Cs2LiSbBr6 (Amm2)

The starting structure is that of CsPbCl3 (R32), with Cl replaced by Br and Pb replaced by equal parts of Li and Sb in one ordered arrangement.

How was it computed?
Structure relaxed by PBE in the program GPAW. Also run on that structure: the hybrid HSE06 (VASP) and LDA (VASP). Relaxed separately: the machine-learned potential PET-MAD-S 1.6.

Computing times, on virtual CPUs of a shared server
Method | k-points | One run
PBE (GPAW) | 5×5×2 | 9.9 min on 2 CPUs
LDA (VASP) | 5×5×2 | not given
HSE06 (VASP) | 3×3×1 | not given
PET-MAD-S 1.6 | n/a | under 1 s on 1 CPU
One run is the wall time to compute the 10-atom cell from scratch, at fixed geometry with those k-points, plus any analysis of its bands, orbitals and charges, which differs between methods.

A machine-learned potential finds that this structure, once disturbed, distorts and gains at least 18 meV per atom. The formation energy's elemental references include the Br2 molecule.

Where are the atoms?
Orthorhombic, Amm2 (No. 38), with a = 11.972 Å, b = 7.930 Å, c = 7.996 Å
Li 2a (0, 0, 0.996)
Br 4c (0.2688, 0, 0.995), 4d (0, 0.250, 0.242), 4e (1/2, 0.246, 0.275)
Sb 2b (1/2, 0, 0.994)
Cs 4c (0.1972, 0, 0.493)

Li has 6 Br at 2.79 to 3.22 Å; Sb has 6 Br at 2.67 to 2.98 Å.

What is known of its stability?
At 0 K, PET-MAD-S 1.6 finds it unstable, with imaginary vibration in a supercell of 40 atoms (down to 33i cm⁻¹).

What does the calculation predict?
Property | Method and value
Band gap (eV) | PBE gives 0.58, HSE06 gives 0.93, LDA gives 0.50
Formation energy (eV/atom) | PBE gives −1.370, PET-MAD-S 1.6 gives −1.560
Volume per atom (Å³) | PBE gives 37.95, PET-MAD-S 1.6 gives 35.72
Bulk modulus (GPa) | PET-MAD-S 1.6 gives 13
Harmonic-mean electron mass (m_e) | PBE gives 0.147, LDA gives 0.139
Harmonic-mean hole mass (m_e) | PBE gives 0.23, LDA gives 1.50

In PBE the gap is direct; the valence edge is mainly Br p; the conduction edge is mainly Sb p and Br p.